Relaxed structures: ScSbSeTe2

Sheets with different numbers of (100) layers were taken from layered ScSbSeTe2, stacked as in the bulk. Indices refer to the conventional cell of the ordered crystal (C2/m). Each sheet stands free in vacuum, and its atoms and in-plane lattice relaxed.

ScSbSeTe2 (C2/m), relaxed in HSE06+D3 (VASP):
{"group": "C2/m", "cell": {"a": 20.323, "b": 4.037, "c": 7.364, "beta": 95.35}, "sites": [["Sb", "4i", 0.1529, 0.5, 0.5547], ["Sc", "4i", 0.1733, 0, 0.0459], ["Se", "4i", 0.2443, 0.5, 0.2132], ["Te", "4i", 0.0803, 0, 0.348], ["Te", "4i", 0.0832, 0.5, 0.8675]]}

ScSbSeTe2 (C2/m), relaxed in rVV10 (our DFT code):
{"group": "C2/m", "cell": {"a": 20.114, "b": 4.116, "c": 7.499, "beta": 95.51}, "sites": [["Sb", "4i", 0.1503, 0.5, 0.552], ["Sc", "4i", 0.1716, 0, 0.045], ["Se", "4i", 0.244, 0.5, 0.2117], ["Te", "4i", 0.0755, 0, 0.3421], ["Te", "4i", 0.0794, 0.5, 0.8697]]}

A sheet of ScSbSeTe2 (C2/m), 1 layer, relaxed in HSE06+D3 (VASP):
10
Lattice="4.0347 0 0 0 7.3492 0 0 0 19.9848" pbc="T T F"
Te 0 4.941 6.54
Te 2.017 1.123 6.603
Sb 2.017 3.547 8.007
Sc 0 7.343 8.439
Se 2.017 6.241 9.878
Se 0 2.059 10.107
Sc 2.017 0.958 11.546
Sb 0 4.753 11.978
Te 2.017 3.359 13.445
Te 0 7.177 13.382

A sheet of ScSbSeTe2 (C2/m), 1 layer, relaxed in rVV10 (our DFT code):
10
Lattice="4.1007 0 0 0 7.4417 0 0 0 19.9848" pbc="T T F"
Te 0 5.043 6.476
Te 2.05 1.099 6.556
Sb 2.05 3.596 7.964
Sc 0 7.438 8.419
Se 2.05 6.318 9.878
Se 0 2.086 10.107
Sc 2.05 0.967 11.566
Sb 0 4.809 12.021
Te 0 7.305 13.429
Te 2.05 3.362 13.509

A sheet of ScSbSeTe2 (C2/m), 1 layer, relaxed in r2SCAN+D3(BJ) (our DFT code):
10
Lattice="4.0426 0 0 0 7.3756 0 0 0 19.9848" pbc="T T F"
Te 0 4.972 6.538
Te 2.021 1.132 6.603
Sb 2.021 3.566 8.007
Sc 0 0 8.436
Se 2.021 6.275 9.872
Se 0 2.055 10.113
Sc 2.021 0.954 11.548
Sb 0 4.765 11.977
Te 2.021 3.359 13.447
Te 0 7.198 13.382

A sheet of ScSbSeTe2 (C2/m), 2 layers, relaxed in HSE06+D3 (VASP):
20
Lattice="4.0351 0 0 0 7.3546 0 0 0 29.9916" pbc="T T F"
Te 2.018 1.132 6.533
Te 0 4.951 6.47
Sb 2.018 3.556 7.937
Sc 0 -0.001 8.368
Se 2.018 6.255 9.806
Se 0 2.066 10.034
Sc 2.018 0.966 11.473
Sb 0 4.748 11.89
Te 0 7.183 13.3
Te 2.018 3.362 13.361
Te 2.018 5.896 16.63
Te 0 2.076 16.692
Sb 0 4.51 18.101
Sc 2.018 0.938 18.519
Se 0 7.193 19.957
Se 2.018 3.004 20.186
Sc 0 1.904 21.624
Sb 2.018 5.702 22.055
Te 2.018 0.772 23.459
Te 0 4.308 23.521

A sheet of ScSbSeTe2 (C2/m), 2 layers, relaxed in rVV10 (our DFT code):
20
Lattice="4.1078 0 0 0 7.4676 0 0 0 29.9916" pbc="T T F"
Te 2.054 1.107 6.54
Te 0 5.055 6.464
Sb 2.054 3.605 7.947
Sc 0 7.46 8.399
Se 2.054 6.346 9.855
Se 0 2.083 10.088
Sc 2.054 0.967 11.543
Sb 0 4.795 11.975
Te 0 7.312 13.394
Te 2.054 3.368 13.478
Te 2.054 6.032 16.514
Te 0 2.089 16.597
Sb 0 4.605 18.017
Sc 2.054 0.966 18.448
Se 0 7.318 19.904
Se 2.054 3.054 20.137
Sc 0 1.94 21.592
Sb 2.054 5.795 22.045
Te 2.054 0.826 23.451
Te 0 4.346 23.528

A sheet of ScSbSeTe2 (C2/m), 2 layers, relaxed in r2SCAN+D3(BJ) (our DFT code):
20
Lattice="4.0439 0 0 0 7.3854 0 0 0 29.9916" pbc="T T F"
Te 0 4.981 6.513
Te 2.022 1.141 6.577
Sb 2.022 3.574 7.981
Sc 0 0.004 8.409
Se 2.022 6.292 9.843
Se 0 2.059 10.084
Sc 2.022 0.96 11.519
Sb 0 4.755 11.929
Te 0 7.203 13.341
Te 2.022 3.362 13.405
Te 2.022 5.936 16.587
Te 0 2.095 16.65
Sb 0 4.542 18.062
Sc 2.022 0.952 18.473
Se 0 7.239 19.907
Se 2.022 3.005 20.149
Sc 0 1.908 21.583
Sb 2.022 5.723 22.011
Te 2.022 0.771 23.415
Te 0 4.316 23.478
